Relaxed structures: Li2TaNbO6

Hydrostatic pressure was applied to Li2TaNbO6. The atoms and the lattice relaxed at each pressure.

Li2TaNbO6 (R3), at 1.5 GPa, relaxed in PBEsol (VASP):
{"group": "R3", "cell": {"a": 5.115, "c": 13.753}, "sites": [["Li", "3a", 0, 0, 0.2146], ["Li", "3a", 0, 0, 0.7176], ["Nb", "3a", 0, 0, 0.9993], ["O", "9b", 0.0108, 0.3791, 0.2653], ["O", "9b", 0.012, 0.6333, 0.7654], ["Ta", "3a", 0, 0, 0.4999]]}

Li2TaNbO6 (R3), at 3 GPa, relaxed in PBEsol (VASP):
{"group": "R3", "cell": {"a": 5.094, "c": 13.714}, "sites": [["Li", "3a", 0, 0, 0.2829], ["Li", "3a", 0, 0, 0.7856], ["Nb", "3a", 0, 0, 0.0006], ["O", "9b", 0.0435, 0.6975, 0.5679], ["O", "9b", 0.0438, 0.3447, 0.0679], ["Ta", "3a", 0, 0, 0.5]]}

Li2TaNbO6 (R3), at 4.5 GPa, relaxed in PBEsol (VASP):
{"group": "R3", "cell": {"a": 5.074, "c": 13.676}, "sites": [["Li", "3a", 0, 0, 0.214], ["Li", "3a", 0, 0, 0.7166], ["Nb", "3a", 0, 0, 0.9994], ["O", "9b", 0.012, 0.3752, 0.2656], ["O", "9b", 0.0132, 0.6382, 0.7656], ["Ta", "3a", 0, 0, 0.5]]}
